Relaxed structures: Mo2SSe3

The S and Se atoms of Mo2SSe3 were arranged in different patterns on the sites that they share. All patterns used one cell of 12 atoms with 8 of these sites, and the atoms and the lattice relaxed.

Mo2SSe3 (P21/m), relaxed in HSE06+D3 (VASP):
{"group": "P2_1/m", "cell": {"a": 5.589, "b": 3.23, "c": 12.983, "beta": 90.45}, "sites": [["Mo", "2e", 0.0756, 0.75, 0.2465], ["Mo", "2e", 0.4182, 0.75, 0.7539], ["S", "2e", 0.0895, 0.75, 0.8694], ["Se", "2e", 0.0854, 0.75, 0.6238], ["Se", "2e", 0.409, 0.75, 0.118], ["Se", "2e", 0.4143, 0.75, 0.3737]]}

Mo2SSe3 (P21/m), relaxed in rev-vdW-DF2 (Quantum ESPRESSO):
{"group": "P2_1/m", "cell": {"a": 5.654, "b": 3.266, "c": 12.926, "beta": 90.42}, "sites": [["Mo", "2e", 0.0757, 0.75, 0.2457], ["Mo", "2e", 0.4179, 0.75, 0.7546], ["S", "2e", 0.0892, 0.75, 0.8725], ["Se", "2e", 0.0854, 0.75, 0.6226], ["Se", "2e", 0.4092, 0.75, 0.1156], ["Se", "2e", 0.4143, 0.75, 0.3748]]}

Mo2SSe3 (P21/m), relaxed in r2SCAN+D3(BJ) (VASP):
{"group": "P2_1/m", "cell": {"a": 5.658, "b": 3.268, "c": 12.888, "beta": 90.41}, "sites": [["Mo", "2e", 0.0758, 0.75, 0.2461], ["Mo", "2e", 0.4174, 0.75, 0.7542], ["S", "2e", 0.0888, 0.75, 0.8711], ["Se", "2e", 0.0852, 0.75, 0.6227], ["Se", "2e", 0.4095, 0.75, 0.1164], ["Se", "2e", 0.4145, 0.75, 0.3746]]}

Mo2SSe3 (Pmn21), relaxed in HSE06+D3 (VASP):
{"group": "Pmn2_1", "cell": {"a": 3.229, "b": 12.985, "c": 5.587}, "sites": [["Mo", "2a", 0, 0.0002, 0.9103], ["Mo", "2a", 0, 0.5001, 0.5771], ["S", "2a", 0, 0.6151, 0.9103], ["Se", "2a", 0, 0.1282, 0.5761], ["Se", "2a", 0, 0.3701, 0.9108], ["Se", "2a", 0, 0.8718, 0.5776]]}

Mo2SSe3 (Pmn21), relaxed in rev-vdW-DF2 (Quantum ESPRESSO):
{"group": "Pmn2_1", "cell": {"a": 3.266, "b": 12.924, "c": 5.652}, "sites": [["Mo", "2a", 0, 0.0003, 0.9102], ["Mo", "2a", 0, 0.5, 0.5772], ["S", "2a", 0, 0.6174, 0.9102], ["Se", "2a", 0, 0.1302, 0.576], ["Se", "2a", 0, 0.3683, 0.9109], ["Se", "2a", 0, 0.8699, 0.5777]]}

Mo2SSe3 (Pmn21), relaxed in r2SCAN+D3(BJ) (VASP):
{"group": "Pmn2_1", "cell": {"a": 3.267, "b": 12.887, "c": 5.655}, "sites": [["Mo", "2a", 0, 0.0003, 0.9101], ["Mo", "2a", 0, 0.5, 0.5773], ["S", "2a", 0, 0.6163, 0.9103], ["Se", "2a", 0, 0.1297, 0.5759], ["Se", "2a", 0, 0.3687, 0.911], ["Se", "2a", 0, 0.8705, 0.5776]]}

Mo2SSe3 (Pmm2), relaxed in HSE06+D3 (VASP):
{"group": "Pmm2", "cell": {"a": 3.23, "b": 12.961, "c": 5.59}, "sites": [["Mo", "1a", 0, 0, 0.4171], ["Mo", "1b", 0, 0.5, 0.0892], ["Mo", "1c", 0.5, 0, 0.929], ["Mo", "1d", 0.5, 0.5, 0.5898], ["S", "2g", 0, 0.1177, 0.0893], ["Se", "2g", 0, 0.3717, 0.4226], ["Se", "2h", 0.5, 0.1277, 0.5901], ["Se", "2h", 0.5, 0.3715, 0.9232]]}

Mo2SSe3 (Pmm2), relaxed in rev-vdW-DF2 (Quantum ESPRESSO):
{"group": "Pmm2", "cell": {"a": 3.266, "b": 12.902, "c": 5.655}, "sites": [["Mo", "1a", 0, 0, 0.4165], ["Mo", "1b", 0, 0.5, 0.0895], ["Mo", "1c", 0.5, 0, 0.9288], ["Mo", "1d", 0.5, 0.5, 0.5902], ["S", "2g", 0, 0.12, 0.089], ["Se", "2g", 0, 0.3698, 0.4228], ["Se", "2h", 0.5, 0.1295, 0.5899], ["Se", "2h", 0.5, 0.3695, 0.9236]]}

Mo2SSe3 (Pmm2), relaxed in r2SCAN+D3(BJ) (VASP):
{"group": "Pmm2", "cell": {"a": 3.268, "b": 12.863, "c": 5.659}, "sites": [["Mo", "1a", 0, 0, 0.416], ["Mo", "1b", 0, 0.5, 0.0896], ["Mo", "1c", 0.5, 0, 0.9292], ["Mo", "1d", 0.5, 0.5, 0.5902], ["S", "2g", 0, 0.1192, 0.0889], ["Se", "2g", 0, 0.3704, 0.4228], ["Se", "2h", 0.5, 0.1289, 0.5899], ["Se", "2h", 0.5, 0.3701, 0.9236]]}

Mo2SSe3 (Cm), relaxed in HSE06+D3 (VASP):
{"group": "Cm", "cell": {"a": 5.592, "b": 3.229, "c": 12.917, "beta": 90.01}, "sites": [["Mo", "2a", 0.1732, 0, 0.7504], ["Mo", "2a", 0.3394, 0.5, 0.2412], ["S", "2a", 0.3398, 0.5, 0.8669], ["Se", "2a", 0.1728, 0, 0.1123], ["Se", "2a", 0.1729, 0, 0.37], ["Se", "2a", 0.3397, 0.5, 0.6207]]}

Mo2SSe3 (started in Cm), relaxed in rev-vdW-DF2 (Quantum ESPRESSO):
{"group": "P3m1", "cell": {"a": 3.266, "c": 12.864}, "sites": [["Mo", "1b", "1/3", "2/3", 0.2407], ["Mo", "1c", "2/3", "1/3", 0.7509], ["S", "1b", "1/3", "2/3", 0.8695], ["Se", "1b", "1/3", "2/3", 0.6192], ["Se", "1c", "2/3", "1/3", 0.1099], ["Se", "1c", "2/3", "1/3", 0.3713]]}

Mo2SSe3 (started in Cm), relaxed in r2SCAN+D3(BJ) (VASP):
{"group": "P3m1", "cell": {"a": 3.268, "c": 12.827}, "sites": [["Mo", "1b", "1/3", "2/3", 0.2409], ["Mo", "1c", "2/3", "1/3", 0.7508], ["S", "1b", "1/3", "2/3", 0.8685], ["Se", "1b", "1/3", "2/3", 0.6197], ["Se", "1c", "2/3", "1/3", 0.1106], ["Se", "1c", "2/3", "1/3", 0.3709]]}
